Relaxed structures: InGaZnO4

Films of InGaZnO4 with (11-20) faces were cut to different thicknesses. Each has the bulk's composition, and bare surfaces. Indices refer to the conventional cell of the ordered crystal (R3m). The in-plane lattice was held at the bulk's, and all atoms relaxed.

InGaZnO4 (R3m), relaxed in LDA (VASP):
{"group": "R3m", "cell": {"a": 3.286, "c": 25.542}, "sites": [["Ga", "3a", 0, 0, 0.7871], ["In", "3a", 0, 0, 0.0029], ["O", "3a", 0, 0, 0.1212], ["O", "3a", 0, 0, 0.295], ["O", "3a", 0, 0, 0.7113], ["O", "3a", 0, 0, 0.8638], ["Zn", "3a", 0, 0, 0.2188]]}
